Relaxed structures: SiO2

The outermost plane of O on both faces of a (001) film of SiO2 was replaced by S or Se. The film has 15 atoms in its cell. They relaxed, at the in-plane lattice that an earlier step gave it.

A (001) film of SiO2, about 9 Å thick, relaxed in LDA (VASP):
15
Lattice="4.9569 0 0 0 4.9569 0 0 0 20.7992" pbc="T T F"
O 1.601 3.811 6.704
Si 2.941 3.471 7.336
O 3.621 2.02 7.449
O 3.859 4.46 8.207
Si 4.046 1.04 8.664
O 0.614 1.245 9.134
O 3.099 1.365 9.943
Si 1.561 1.561 10.4
O 1.365 3.099 10.856
O 1.245 0.614 11.666
Si 1.04 4.046 12.135
O 4.46 3.859 12.593
O 2.02 3.621 13.35
Si 3.471 2.941 13.464
O 3.811 1.601 14.095

A (001) film of SiO2, about 9 Å thick, with S for the outermost O, relaxed in LDA (VASP):
15
Lattice="4.9569 0 0 0 4.9569 0 0 0 20.3898" pbc="T T F"
S 1.603 3.982 5.773
Si 3.051 3.476 6.953
O 3.623 1.998 7.239
O 3.829 4.431 8
Si 4.016 1.014 8.46
O 0.587 1.213 8.928
O 3.068 1.328 9.736
Si 1.533 1.533 10.195
O 1.328 3.068 10.653
O 1.213 0.587 11.462
Si 1.014 4.016 11.929
O 4.431 3.829 12.39
O 1.998 3.623 13.151
Si 3.476 3.051 13.437
S 3.982 1.603 14.617

A (001) film of SiO2, about 9 Å thick, with Se for the outermost O, relaxed in LDA (VASP):
15
Lattice="4.9569 0 0 0 4.9569 0 0 0 20.3898" pbc="T T F"
Se 1.583 4.025 5.597
Si 3.087 3.474 6.914
O 3.626 1.989 7.235
O 3.819 4.425 8.003
Si 4.011 1.008 8.461
O 0.582 1.207 8.929
O 3.063 1.324 9.736
Si 1.529 1.529 10.195
O 1.324 3.063 10.654
O 1.207 0.582 11.461
Si 1.008 4.011 11.928
O 4.425 3.819 12.387
O 1.989 3.626 13.155
Si 3.474 3.087 13.475
Se 4.025 1.583 14.793
